Relaxed structures: GeSiN2O

Films of GeSiN2O with (010) faces were cut to different thicknesses. Each has the bulk's composition, and bare surfaces. Indices refer to the conventional cell of the ordered crystal (Cc). The in-plane lattice was held at the bulk's, and all atoms relaxed.

GeSiN2O (Cc), relaxed in LDA (GPAW):
{"group": "Cc", "cell": {"a": 9.107, "b": 5.624, "c": 4.969, "beta": 90.8}, "sites": [["Ge", "4a", 0.3227, 0.342, 0.7766], ["N", "4a", 0.21, 0.1153, 0.6097], ["N", "4a", 0.2879, 0.3626, 0.1354], ["O", "4a", 0.0059, 0.2324, 0.2002], ["Si", "4a", 0.1736, 0.1501, 0.2709]]}

The (010) surface of GeSiN2O (Cc), 5.6 Å film, relaxed in LDA (GPAW):
20
Lattice="4.9685 -0.0015 0 -0.1243 9.1047 0 0 0 17.3194" pbc="T T F"
N 1.817 7.299 6.517
N 1.772 1.875 6.554
O 4.035 9.053 6.572
Ge 3.413 1.521 6.924
Si 3.356 7.612 6.905
O 1.377 4.489 7.439
Ge 1.082 6.208 7.716
Si 1.154 2.909 7.754
N 4.264 6.576 7.881
N 4.445 2.525 8.014
N 1.96 2.526 9.306
N 1.78 6.577 9.438
Si 3.638 2.908 9.565
Ge 3.567 6.207 9.604
O 3.862 4.488 9.88
Ge 0.928 1.522 10.396
Si 0.872 7.613 10.415
O 1.55 9.054 10.748
N 4.256 1.874 10.765
N 4.302 7.299 10.802

The (010) surface of GeSiN2O (Cc), 8.4 Å film, relaxed in LDA (GPAW):
30
Lattice="4.9685 -0.0015 0 -0.1243 9.1047 0 0 0 20.1238" pbc="T T F"
N 1.754 1.875 6.542
N 1.814 7.304 6.522
O 4.03 9.057 6.524
Ge 3.388 1.505 6.907
Si 3.345 7.634 6.909
O 1.291 4.496 7.342
Si 1.137 2.921 7.736
Ge 1.081 6.214 7.723
N 4.268 6.634 7.918
N 4.429 2.508 7.997
N 1.926 2.645 9.293
Si 3.612 2.94 9.484
N 1.743 6.442 9.452
Ge 3.537 6.166 9.558
O 3.992 4.482 9.87
O 1.446 9.035 10.254
Ge 1.115 1.615 10.566
Si 1.066 7.494 10.64
N 4.29 1.889 10.672
N 4.348 7.197 10.831
N 1.882 7.062 12.127
N 1.846 2.082 12.206
Ge 3.627 1.661 12.4
Si 3.559 7.473 12.388
O 3.713 9.048 12.782
Si 0.923 3.082 13.215
Ge 0.842 6.058 13.216
N 4.36 2.751 13.602
O 1.608 4.505 13.599
N 4.176 6.427 13.582

The (010) surface of GeSiN2O (Cc), 11.2 Å film, relaxed in LDA (GPAW):
40
Lattice="4.9685 -0.0015 0 -0.1243 9.1047 0 0 0 22.9282" pbc="T T F"
N 1.806 7.297 6.505
O 4.02 9.057 6.503
N 1.75 1.874 6.551
Ge 3.383 1.5 6.913
Si 3.335 7.635 6.891
O 1.266 4.493 7.328
Si 1.131 2.922 7.74
Ge 1.071 6.213 7.711
N 4.261 6.644 7.904
N 4.428 2.489 8.012
N 1.921 2.666 9.3
N 1.735 6.44 9.439
Si 3.605 2.955 9.484
Ge 3.525 6.164 9.535
O 4.001 4.493 9.839
O 1.383 9.044 10.143
Ge 1.116 1.622 10.564
Si 1.059 7.508 10.613
N 4.293 1.933 10.697
N 4.343 7.187 10.813
N 1.859 7.188 12.116
N 1.809 1.934 12.231
Si 3.543 7.508 12.315
Ge 3.6 1.621 12.364
O 3.867 9.043 12.785
O 1.517 4.494 13.089
Si 1.12 2.955 13.444
Ge 1.041 6.165 13.393
N 4.219 6.439 13.489
N 4.405 2.665 13.629
N 1.943 2.49 14.916
N 1.777 6.644 15.024
Si 3.615 2.921 15.188
Ge 3.556 6.212 15.218
O 3.75 4.493 15.601
Ge 0.899 1.5 16.015
Si 0.851 7.636 16.037
N 4.235 1.873 16.377
N 4.29 7.296 16.424
O 1.535 9.058 16.425
